Computed properties of InGaAlN3 (Cm)

The starting structure is that of InN (P6_3mc), with 1/3 of the In replaced by Ga and 1/3 of the In replaced by Al in one ordered arrangement.

Method
VASP relaxed the cell in PBE, with PBE PAW potentials (N, Al, Ga_d, In_d), a 520 eV cutoff, Gaussian smearing of 0.02 eV. A copy was also relaxed with the machine-learned potential SevenNet-0.

Computing times, on virtual CPUs of a shared server
Method | k-points | One run
PBE (VASP) | 7×7×3 | 4.4 min on 2 CPUs
SevenNet-0 | n/a | under 1 s on 1 CPU
One run is the wall time to compute the 12-atom cell from scratch, at fixed geometry with those k-points, plus any analysis of its bands, orbitals and charges, which differs between methods.

Structure
Monoclinic, Cm (No. 8), with a = 12.106 Å, b = 3.294 Å, c = 7.913 Å, β = 105.0°
N 2a (0.2616, 0, 0.378), 2a (0.9827, 0, 0.330), 2a (0.9299, 0, 0.774), 2a (0.6587, 0, 0.709), 2a (0.5959, 0, 0.062), 2a (0.3152, 0, 0.010)
Al 2a (0.7246, 0, 0.952), 2a (0.4436, 0, 0.902)
Ga 2a (0.3875, 0, 0.263), 2a (0.1102, 0, 0.209)
In 2a (0.0512, 0, 0.616), 2a (0.7790, 0, 0.556)

Al has 4 N at 1.88 to 1.97 Å; In has 4 N at 2.11 to 2.20 Å; Ga has 4 N at 1.97 to 2.02 Å.

Properties
Property | PBE | SevenNet-0
Band gap (eV) | 1.16 | n/a
Formation energy (eV/atom) | −0.527 | −0.572
Volume per atom (Å³) | 12.70 | 12.68
Bulk modulus (GPa) | n/a | 165
Harmonic-mean electron mass (m_e) | 0.152 | n/a

In PBE the gap is direct; the valence edge is mainly N p.

Stability
At 0 K, SevenNet-0 finds no imaginary vibration in a supercell of 24 atoms.